Relaxed structures: CTa2

Hydrostatic pressure was applied to CTa2. The atoms and the lattice relaxed at each pressure.

CTa2 (P-3m1), at 2.5 GPa, relaxed in r2SCAN (VASP):
{"group": "P-3m1", "cell": {"a": 3.104, "c": 4.933}, "sites": [["C", "1a", 0, 0, 0], ["Ta", "2d", "1/3", "2/3", 0.2539]]}

CTa2 (P-3m1), at 2.5 GPa, relaxed in PBEsol (VASP):
{"group": "P-3m1", "cell": {"a": 3.088, "c": 4.909}, "sites": [["C", "1a", 0, 0, 0], ["Ta", "2d", "1/3", "2/3", 0.2536]]}

CTa2 (P-3m1), at 5 GPa, relaxed in r2SCAN (VASP):
{"group": "P-3m1", "cell": {"a": 3.095, "c": 4.92}, "sites": [["C", "1a", 0, 0, 0], ["Ta", "2d", "1/3", "2/3", 0.2544]]}

CTa2 (P-3m1), at 5 GPa, relaxed in PBEsol (VASP):
{"group": "P-3m1", "cell": {"a": 3.079, "c": 4.895}, "sites": [["C", "1a", 0, 0, 0], ["Ta", "2d", "1/3", "2/3", 0.254]]}

CTa2 (P-3m1), at 7.5 GPa, relaxed in r2SCAN (VASP):
{"group": "P-3m1", "cell": {"a": 3.086, "c": 4.905}, "sites": [["C", "1a", 0, 0, 0], ["Ta", "2d", "1/3", "2/3", 0.2548]]}

CTa2 (P-3m1), at 7.5 GPa, relaxed in PBEsol (VASP):
{"group": "P-3m1", "cell": {"a": 3.07, "c": 4.882}, "sites": [["C", "1a", 0, 0, 0], ["Ta", "2d", "1/3", "2/3", 0.2544]]}
